Computed properties of Ti2NbRu3 (P4/mmm)

The starting structure is that of TiRu (Pm-3m), with 1/3 of the Ti replaced by Nb in one ordered arrangement.

How was it computed?
We optimised the atoms and lattice with plane-wave PBEsol in VASP, keeping the symmetry. For comparison we relaxed it with the machine-learned potential PET-OMAD-S.

Computing times, on virtual CPUs of a shared server
Method | k-points | One run
PBEsol (VASP) | 13×13×4 | not given
r2SCAN (Quantum ESPRESSO) | 13×13×4 | 6.7 min on 6 CPUs
PET-OMAD-S | n/a | under 1 s on 1 CPU
One run is the wall time to compute the 6-atom cell from scratch, at fixed geometry with those k-points, plus any analysis of its bands, orbitals and charges, which differs between methods.

The plasma energy is the unscreened one, from the bands' slopes on the Fermi surface, which was sampled on a fine grid of its own, and not on the k-mesh. It is not the plasmon's energy, which is shifted by transitions between bands. Among metals that have been measured, Drude fits to optical data mostly come within 10% of such values for simple and noble metals. They are up to about 40% lower for transition metals and their compounds, and lower still for strongly correlated ones. The mean over directions is a root mean square, and can be far from the value in any one direction: here the values in the basal plane and along c differ by a factor of up to 1.6. The product ρλ of resistivity and mean free path follows from the Fermi surface alone, which was sampled on a fine grid of its own, and not on the k-mesh. It assumes one mean free path λ for all electrons, and gives neither ρ nor λ by itself. The smaller it is, the less resistivity a thin film's or wire's surfaces add. As a guide to real films it is rough: among metals that have been measured, fits to resistivity against thickness match it for some, and are larger for most, at times tenfold. The mean over directions is a harmonic one, and can be far from the value in any one direction: here the values in the basal plane and along c differ by a factor of up to 2.2.

Where are the atoms?
The crystal is tetragonal (P4/mmm). Its primitive cell in extended XYZ format, in Å:
6
Lattice="3.0578 0 0 0 3.0578 0 0 0 9.3206" pbc="T T T"
Ti 0 0 7.804
Ti 0 0 1.517
Nb 0 0 4.66
Ru 1.529 1.529 0
Ru 1.529 1.529 3.007
Ru 1.529 1.529 6.314

What is known of its stability?
At 0 K, PET-OMAD-S finds no imaginary vibration in a supercell of 24 atoms.

What does the calculation predict?
Property | PBEsol | PET-OMAD-S
Formation energy (eV/atom) | −0.571 | −0.564
Volume per atom (Å³) | 14.52 | 14.55
Drude plasma energy (mean over directions), in eV | 4.13 | n/a
Resistivity times mean free path, ρλ (mean over directions), in 10⁻¹⁶ Ω m² | 13.9 | n/a

It has no band gap in PBEsol, and the states at the Fermi level are mainly Ru d and Nb d.